Relaxed structures: Ti4VPd3

In Ti4VPd3, every V atom was replaced by Mo, Ta or W. Each began in the structure of Ti4VPd3, and the atoms and the lattice relaxed within its symmetry.

Ti4VPd3 (P4/mmm), relaxed in r2SCAN (our DFT code):
{"group": "P4/mmm", "cell": {"a": 2.914, "c": 14.453}, "sites": [["Pd", "1d", 0.5, 0.5, 0.5], ["Pd", "2h", 0.5, 0.5, 0.2424], ["Ti", "2g", 0, 0, 0.1171], ["Ti", "2g", 0, 0, 0.3718], ["V", "1c", 0.5, 0.5, 0]]}

Ti4VPd3 (P4/mmm), relaxed in PBEsol (our DFT code):
{"group": "P4/mmm", "cell": {"a": 2.892, "c": 14.324}, "sites": [["Pd", "1d", 0.5, 0.5, 0.5], ["Pd", "2h", 0.5, 0.5, 0.2417], ["Ti", "2g", 0, 0, 0.1159], ["Ti", "2g", 0, 0, 0.3714], ["V", "1c", 0.5, 0.5, 0]]}

Ti4VPd3 (P4/mmm), relaxed in r2SCAN-L (VASP):
{"group": "P4/mmm", "cell": {"a": 2.922, "c": 14.537}, "sites": [["Pd", "1d", 0.5, 0.5, 0.5], ["Pd", "2h", 0.5, 0.5, 0.2424], ["Ti", "2g", 0, 0, 0.1164], ["Ti", "2g", 0, 0, 0.3718], ["V", "1c", 0.5, 0.5, 0]]}

Ti4VPd3 (P4/mmm), relaxed in r2SCAN+SOC (our DFT code):
{"group": "P4/mmm", "cell": {"a": 2.915, "c": 14.44}, "sites": [["Pd", "1d", 0.5, 0.5, 0.5], ["Pd", "2h", 0.5, 0.5, 0.2424], ["Ti", "2g", 0, 0, 0.117], ["Ti", "2g", 0, 0, 0.3718], ["V", "1c", 0.5, 0.5, 0]]}

Ti4VPd3 (P4/mmm), relaxed in HSE06 (our DFT code):
{"group": "P4/mmm", "cell": {"a": 2.881, "c": 14.708}, "sites": [["Pd", "1d", 0.5, 0.5, 0.5], ["Pd", "2h", 0.5, 0.5, 0.2434], ["Ti", "2g", 0, 0, 0.1178], ["Ti", "2g", 0, 0, 0.3727], ["V", "1c", 0.5, 0.5, 0]]}

Ti4VPd3 (P4/mmm), relaxed in HISS (our DFT code):
{"group": "P4/mmm", "cell": {"a": 2.875, "c": 14.69}, "sites": [["Pd", "1d", 0.5, 0.5, 0.5], ["Pd", "2h", 0.5, 0.5, 0.2422], ["Ti", "2g", 0, 0, 0.1174], ["Ti", "2g", 0, 0, 0.3724], ["V", "1c", 0.5, 0.5, 0]]}

Ti4MoPd3 (P4/mmm), unstable to distortion according to a learned potential, relaxed in PBEsol (our DFT code):
{"group": "P4/mmm", "cell": {"a": 3.213, "c": 11.842}, "sites": [["Mo", "1c", 0.5, 0.5, 0], ["Pd", "1d", 0.5, 0.5, 0.5], ["Pd", "2h", 0.5, 0.5, 0.2569], ["Ti", "2g", 0, 0, 0.1209], ["Ti", "2g", 0, 0, 0.377]]}

Ti4MoPd3 (P4/mmm), unstable to distortion according to a learned potential, relaxed in r2SCAN-L (VASP):
{"group": "P4/mmm", "cell": {"a": 3.248, "c": 11.993}, "sites": [["Mo", "1c", 0.5, 0.5, 0], ["Pd", "1d", 0.5, 0.5, 0.5], ["Pd", "2h", 0.5, 0.5, 0.2572], ["Ti", "2g", 0, 0, 0.1208], ["Ti", "2g", 0, 0, 0.3773]]}

Ti4MoPd3 (P4/mmm), unstable to distortion according to a learned potential, relaxed in r2SCAN+SOC (our DFT code):
{"group": "P4/mmm", "cell": {"a": 3.239, "c": 11.927}, "sites": [["Mo", "1c", 0.5, 0.5, 0], ["Pd", "1d", 0.5, 0.5, 0.5], ["Pd", "2h", 0.5, 0.5, 0.258], ["Ti", "2g", 0, 0, 0.121], ["Ti", "2g", 0, 0, 0.3771]]}

Ti4MoPd3 (P4/mmm), unstable to distortion according to a learned potential, relaxed in HSE06 (our DFT code):
{"group": "P4/mmm", "cell": {"a": 3.239, "c": 11.885}, "sites": [["Mo", "1c", 0.5, 0.5, 0], ["Pd", "1d", 0.5, 0.5, 0.5], ["Pd", "2h", 0.5, 0.5, 0.2593], ["Ti", "2g", 0, 0, 0.1196], ["Ti", "2g", 0, 0, 0.3758]]}

Ti4MoPd3 (P4/mmm), unstable to distortion according to a learned potential, relaxed in HISS (our DFT code):
{"group": "P4/mmm", "cell": {"a": 3.224, "c": 11.972}, "sites": [["Mo", "1c", 0.5, 0.5, 0], ["Pd", "1d", 0.5, 0.5, 0.5], ["Pd", "2h", 0.5, 0.5, 0.2594], ["Ti", "2g", 0, 0, 0.1187], ["Ti", "2g", 0, 0, 0.3747]]}

Ti4TaPd3 (P4/mmm), relaxed in PBEsol (our DFT code):
{"group": "P4/mmm", "cell": {"a": 2.849, "c": 15.384}, "sites": [["Pd", "1d", 0.5, 0.5, 0.5], ["Pd", "2h", 0.5, 0.5, 0.2559], ["Ta", "1c", 0.5, 0.5, 0], ["Ti", "2g", 0, 0, 0.1349], ["Ti", "2g", 0, 0, 0.3781]]}

Ti4TaPd3 (P4/mmm), relaxed in r2SCAN-L (VASP):
{"group": "P4/mmm", "cell": {"a": 2.901, "c": 15.372}, "sites": [["Pd", "1d", 0.5, 0.5, 0.5], ["Pd", "2h", 0.5, 0.5, 0.2553], ["Ta", "1c", 0.5, 0.5, 0], ["Ti", "2g", 0, 0, 0.1337], ["Ti", "2g", 0, 0, 0.3779]]}

Ti4TaPd3 (P4/mmm), relaxed in r2SCAN+SOC (our DFT code):
{"group": "P4/mmm", "cell": {"a": 2.888, "c": 15.333}, "sites": [["Pd", "1d", 0.5, 0.5, 0.5], ["Pd", "2h", 0.5, 0.5, 0.2558], ["Ta", "1c", 0.5, 0.5, 0], ["Ti", "2g", 0, 0, 0.1343], ["Ti", "2g", 0, 0, 0.3781]]}

Ti4TaPd3 (P4/mmm), relaxed in HSE06 (our DFT code):
{"group": "P4/mmm", "cell": {"a": 2.896, "c": 15.239}, "sites": [["Pd", "1d", 0.5, 0.5, 0.5], ["Pd", "2h", 0.5, 0.5, 0.256], ["Ta", "1c", 0.5, 0.5, 0], ["Ti", "2g", 0, 0, 0.1342], ["Ti", "2g", 0, 0, 0.3783]]}

Ti4TaPd3 (P4/mmm), relaxed in HISS (our DFT code):
{"group": "P4/mmm", "cell": {"a": 2.892, "c": 15.227}, "sites": [["Pd", "1d", 0.5, 0.5, 0.5], ["Pd", "2h", 0.5, 0.5, 0.256], ["Ta", "1c", 0.5, 0.5, 0], ["Ti", "2g", 0, 0, 0.134], ["Ti", "2g", 0, 0, 0.3784]]}

Ti4WPd3 (P4/mmm), unstable to distortion according to a learned potential, relaxed in PBEsol (our DFT code):
{"group": "P4/mmm", "cell": {"a": 3.215, "c": 11.866}, "sites": [["Pd", "1d", 0.5, 0.5, 0.5], ["Pd", "2h", 0.5, 0.5, 0.2574], ["Ti", "2g", 0, 0, 0.1226], ["Ti", "2g", 0, 0, 0.3778], ["W", "1c", 0.5, 0.5, 0]]}

Ti4WPd3 (P4/mmm), unstable to distortion according to a learned potential, relaxed in r2SCAN-L (VASP):
{"group": "P4/mmm", "cell": {"a": 3.248, "c": 12.025}, "sites": [["Pd", "1d", 0.5, 0.5, 0.5], ["Pd", "2h", 0.5, 0.5, 0.2576], ["Ti", "2g", 0, 0, 0.1221], ["Ti", "2g", 0, 0, 0.3779], ["W", "1c", 0.5, 0.5, 0]]}

Ti4WPd3 (P4/mmm), unstable to distortion according to a learned potential, relaxed in r2SCAN+SOC (our DFT code):
{"group": "P4/mmm", "cell": {"a": 3.24, "c": 11.939}, "sites": [["Pd", "1d", 0.5, 0.5, 0.5], ["Pd", "2h", 0.5, 0.5, 0.2584], ["Ti", "2g", 0, 0, 0.1226], ["Ti", "2g", 0, 0, 0.3779], ["W", "1c", 0.5, 0.5, 0]]}

Ti4WPd3 (P4/mmm), unstable to distortion according to a learned potential, relaxed in HSE06 (our DFT code):
{"group": "P4/mmm", "cell": {"a": 3.245, "c": 11.874}, "sites": [["Pd", "1d", 0.5, 0.5, 0.5], ["Pd", "2h", 0.5, 0.5, 0.26], ["Ti", "2g", 0, 0, 0.1216], ["Ti", "2g", 0, 0, 0.3769], ["W", "1c", 0.5, 0.5, 0]]}

Ti4WPd3 (P4/mmm), unstable to distortion according to a learned potential, relaxed in HISS (our DFT code):
{"group": "P4/mmm", "cell": {"a": 3.214, "c": 12.098}, "sites": [["Pd", "1d", 0.5, 0.5, 0.5], ["Pd", "2h", 0.5, 0.5, 0.2586], ["Ti", "2g", 0, 0, 0.1204], ["Ti", "2g", 0, 0, 0.3752], ["W", "1c", 0.5, 0.5, 0]]}
